Trigonal Cd8S4TeSe3 from first principles

Cd8S4TeSe3 was derived from Cd2SSe (P3m1; itself made from CdSe by substitution) by replacing 25% of the Se by Te in an ordered pattern.

How was it computed?
We optimised the atoms and lattice with plane-wave PBE in VASP, keeping the symmetry. We then ran the hybrid HSE06@PBE (GPAW) on the result. For comparison we relaxed it with the machine-learned potential PET-OMAD-S.

Computing times, on virtual CPUs of a shared server
Method | k-points | One run
PBE (VASP) | 4×4×4 | not given
HSE06@PBE (GPAW) | 2×2×2 | 3.8 min on 4 CPUs
PET-OMAD-S | n/a | under 1 s on 1 CPU
One run is the wall time to compute the 16-atom cell from scratch, at fixed geometry with those k-points, plus any analysis of its bands, orbitals and charges, which differs between methods.

Spin-orbit coupling is left out of the properties listed below, though the crystal holds Te. The formation energy's elemental references include the S8 molecule.

Where are the atoms?
The crystal is trigonal (P3m1). Its primitive cell in extended XYZ format, in Å:
16
Lattice="-7.0708 0 0 0 -8.6526 0 0 -4.3263 7.4934" pbc="T T T"
S -0.864 -0.031 0.018
S -0.864 -2.163 3.711
S -0.864 -4.295 0.018
S -0.846 -6.489 3.747
Te -4.465 -10.816 6.244
Se -4.428 -8.636 2.507
Se -4.428 -6.489 6.225
Se -4.428 -4.343 2.507
Cd -3.432 -0.085 0.049
Cd -3.432 -2.163 3.649
Cd -3.432 -4.241 0.049
Cd -3.427 -6.489 3.747
Cd -0.233 -10.816 6.244
Cd -0.055 -8.649 2.5
Cd -0.055 -6.489 6.24
Cd -0.055 -4.33 2.5

What does the calculation predict?
Method | Band gap (eV) | Formation energy (eV/atom) | Volume per atom (Å³) | Bulk modulus (GPa)
PBE | 0.49 | −0.588 | 28.65 | n/a
HSE06@PBE | 1.24 | n/a | n/a | n/a
PET-OMAD-S | n/a | −0.558 | 27.09 | 53

In PBE the gap is direct in this ordered cell; the valence edge is mainly Se p and Te p; the conduction edge is mainly Cd s and S s.

What is known of its stability?
At 0 K, PET-OMAD-S finds no imaginary vibration in a supercell of 32 atoms.